Relaxed structures: TiS2

Biaxial strain was applied to TiS2 in the (0001) plane. Positive strain is tensile. The atoms and the rest of the lattice relaxed, so that the only stress is the imposed one.

TiS2 (P-3m1), relaxed in PBE+D2 (Quantum ESPRESSO):
{"group": "P-3m1", "cell": {"a": 3.386, "c": 5.827}, "sites": [["S", "2d", "1/3", "2/3", 0.2452], ["Ti", "1a", 0, 0, 0]]}

TiS2 (P-3m1), -2.4% biaxial strain in the (0001) plane, relaxed in PBE+D3(BJ) (VASP):
{"group": "P-3m1", "cell": {"a": 3.275, "c": 5.566}, "sites": [["S", "2d", "1/3", "2/3", 0.2628], ["Ti", "1a", 0, 0, 0]]}

TiS2 (P-3m1), -2.4% biaxial strain in the (0001) plane, relaxed in r2SCAN+rVV10 (VASP):
{"group": "P-3m1", "cell": {"a": 3.329, "c": 5.795}, "sites": [["S", "2d", "1/3", "2/3", 0.2485], ["Ti", "1a", 0, 0, 0]]}

TiS2 (P-3m1), -2.4% biaxial strain in the (0001) plane, relaxed in LDA (CP2K):
{"group": "P-3m1", "cell": {"a": 3.234, "c": 5.5}, "sites": [["S", "2d", "1/3", "2/3", 0.2639], ["Ti", "1a", 0, 0, 0]]}

TiS2 (P-3m1), -1.2% biaxial strain in the (0001) plane, relaxed in PBE+D3(BJ) (VASP):
{"group": "P-3m1", "cell": {"a": 3.315, "c": 5.542}, "sites": [["S", "2d", "1/3", "2/3", 0.261], ["Ti", "1a", 0, 0, 0]]}

TiS2 (P-3m1), -1.2% biaxial strain in the (0001) plane, relaxed in r2SCAN+rVV10 (VASP):
{"group": "P-3m1", "cell": {"a": 3.37, "c": 5.76}, "sites": [["S", "2d", "1/3", "2/3", 0.2471], ["Ti", "1a", 0, 0, 0]]}

TiS2 (P-3m1), -1.2% biaxial strain in the (0001) plane, relaxed in LDA (CP2K):
{"group": "P-3m1", "cell": {"a": 3.274, "c": 5.473}, "sites": [["S", "2d", "1/3", "2/3", 0.2621], ["Ti", "1a", 0, 0, 0]]}

TiS2 (P-3m1), +1.2% biaxial strain in the (0001) plane, relaxed in PBE+D3(BJ) (VASP):
{"group": "P-3m1", "cell": {"a": 3.396, "c": 5.487}, "sites": [["S", "2d", "1/3", "2/3", 0.2576], ["Ti", "1a", 0, 0, 0]]}

TiS2 (P-3m1), +1.2% biaxial strain in the (0001) plane, relaxed in r2SCAN+rVV10 (VASP):
{"group": "P-3m1", "cell": {"a": 3.452, "c": 5.691}, "sites": [["S", "2d", "1/3", "2/3", 0.2443], ["Ti", "1a", 0, 0, 0]]}

TiS2 (P-3m1), +1.2% biaxial strain in the (0001) plane, relaxed in LDA (CP2K):
{"group": "P-3m1", "cell": {"a": 3.353, "c": 5.416}, "sites": [["S", "2d", "1/3", "2/3", 0.2589], ["Ti", "1a", 0, 0, 0]]}

TiS2 (P-3m1), +2.4% biaxial strain in the (0001) plane, relaxed in PBE+D3(BJ) (VASP):
{"group": "P-3m1", "cell": {"a": 3.436, "c": 5.461}, "sites": [["S", "2d", "1/3", "2/3", 0.2558], ["Ti", "1a", 0, 0, 0]]}

TiS2 (P-3m1), +2.4% biaxial strain in the (0001) plane, relaxed in PBE+D2 (Quantum ESPRESSO):
{"group": "P-3m1", "cell": {"a": 3.467, "c": 5.742}, "sites": [["S", "2d", "1/3", "2/3", 0.243], ["Ti", "1a", 0, 0, 0]]}

TiS2 (P-3m1), +2.4% biaxial strain in the (0001) plane, relaxed in r2SCAN+rVV10 (VASP):
{"group": "P-3m1", "cell": {"a": 3.493, "c": 5.655}, "sites": [["S", "2d", "1/3", "2/3", 0.2429], ["Ti", "1a", 0, 0, 0]]}

TiS2 (P-3m1), +2.4% biaxial strain in the (0001) plane, relaxed in LDA (CP2K):
{"group": "P-3m1", "cell": {"a": 3.393, "c": 5.387}, "sites": [["S", "2d", "1/3", "2/3", 0.2573], ["Ti", "1a", 0, 0, 0]]}

TiS2 (P-3m1), +2.4% biaxial strain in the (0001) plane, other dimensions held, relaxed in PBE+D3(BJ) (VASP):
{"group": "P-3m1", "cell": {"a": 3.436, "c": 5.513}, "sites": [["S", "2d", "1/3", "2/3", 0.2537], ["Ti", "1a", 0, 0, 0]]}

TiS2 (P-3m1), +2.4% biaxial strain in the (0001) plane, other dimensions held, relaxed in r2SCAN+rVV10 (VASP):
{"group": "P-3m1", "cell": {"a": 3.493, "c": 5.727}, "sites": [["S", "2d", "1/3", "2/3", 0.2402], ["Ti", "1a", 0, 0, 0]]}

TiS2 (P-3m1), +2.4% biaxial strain in the (0001) plane, other dimensions held, relaxed in LDA (CP2K):
{"group": "P-3m1", "cell": {"a": 3.393, "c": 5.446}, "sites": [["S", "2d", "1/3", "2/3", 0.2549], ["Ti", "1a", 0, 0, 0]]}
